Relaxed structures: TaTiNb16

In TaTiNb16, every Ta atom was replaced by V or Cr. Each began in the structure of TaTiNb16, and the atoms and the lattice relaxed within its symmetry.

TaTiNb16 (C2/m), relaxed in r2SCAN (VASP):
{"group": "C2/m", "cell": {"a": 10.438, "b": 9.901, "c": 6.595, "beta": 108.58}, "sites": [["Nb", "4g", 0, 0.3306, 0], ["Nb", "4h", 0, 0.3326, 0.5], ["Nb", "4i", 0.1674, 0.5, 0.3334], ["Nb", "4i", 0.1693, 0.5, 0.8348], ["Nb", "8j", 0.1671, 0.1673, 0.3342], ["Nb", "8j", 0.1676, 0.1673, 0.8334], ["Ta", "2c", 0, 0, 0.5], ["Ti", "2a", 0, 0, 0]]}

TiVNb16 (C2/m), relaxed in PBEsol (GPAW):
{"group": "C2/m", "cell": {"a": 10.272, "b": 9.758, "c": 6.501, "beta": 108.46}, "sites": [["Nb", "4g", 0, 0.3299, 0], ["Nb", "4h", 0, 0.3312, 0.5], ["Nb", "4i", 0.1686, 0.5, 0.3333], ["Nb", "4i", 0.1704, 0.5, 0.8359], ["Nb", "8j", 0.1648, 0.1645, 0.3361], ["Nb", "8j", 0.1648, 0.165, 0.8286], ["Ti", "2a", 0, 0, 0], ["V", "2c", 0, 0, 0.5]]}

TiCrNb16 (C2/m), relaxed in PBEsol (GPAW):
{"group": "C2/m", "cell": {"a": 10.245, "b": 9.721, "c": 6.501, "beta": 108.58}, "sites": [["Cr", "2c", 0, 0, 0.5], ["Nb", "4g", 0, 0.3297, 0], ["Nb", "4h", 0, 0.3315, 0.5], ["Nb", "4i", 0.1676, 0.5, 0.3322], ["Nb", "4i", 0.1716, 0.5, 0.8368], ["Nb", "8j", 0.1627, 0.1626, 0.3378], ["Nb", "8j", 0.1632, 0.1634, 0.8254], ["Ti", "2a", 0, 0, 0]]}
